Na2H2SbI (Pm)

Na2H2SbI was built from Na2H2PCl (Pm; itself made from NaOH by substitution) by replacing P by Sb, then replacing Cl by I.

How was it computed?
The geometry is from PBE (VASP, 520 eV cutoff) under symmetry constraints. Single-point runs followed with the hybrid PBE0@PBE (GPAW) and MS2 (GPAW).

Computing times, on virtual CPUs of a shared server
Method | k-points | One run
PBE (VASP) | 6×6×3 | not given
MS2 (GPAW) | 6×6×3 | 3.6 min on 2 CPUs
PBE0@PBE (GPAW) | 3×4×2 | 54 s on 2 CPUs
One run is the wall time to compute the 6-atom cell from scratch, at fixed geometry with those k-points, plus any analysis of its bands, orbitals and charges, which differs between methods.

An atom moved by 1.2 Å as the cell relaxed, so its bonds may not be those that it was built with. The cell's proportions changed by 38% as it relaxed. A machine-learned potential finds that this structure, once disturbed, distorts and gains at least 44 meV per atom. Spin-orbit coupling is left out of the properties listed below, though the crystal holds I. The formation energy's elemental references include the I2 molecule.

Where are the atoms?
The crystal is monoclinic, Pm (No. 6), with a = 5.074 Å, b = 4.167 Å, c = 6.854 Å, β = 97.9°. Its sites are H 1a (0.986, 0, 0.811), 1b (0.783, 1/2, 0.629); Na 1a (0.854, 0, 0.138), 1b (0.278, 1/2, 0.675); Sb 1a (0.751, 0, 0.596); I 1b (0.349, 1/2, 0.151). Sb has 3 H at 1.76 to 2.10 Å.

What does the calculation predict?
Property | Method and value
Band gap (eV) | PBE gives 0.46, PBE0@PBE gives 1.81, MS2 gives 0.80
Formation energy (eV/atom) | PBE gives −0.392
Volume per atom (Å³) | PBE gives 23.92
Harmonic-mean electron mass (m_e) | PBE gives 0.115

In PBE the gap is indirect; the valence edge is mainly Sb p; the conduction edge is mainly Sb p. Local-orbital PBE in the program CP2K has no result, as it failed a test of convergence. The machine-learned potential PET-MAD-S 1.6+D3(BJ) has no result, as it relaxes the parent to another structure.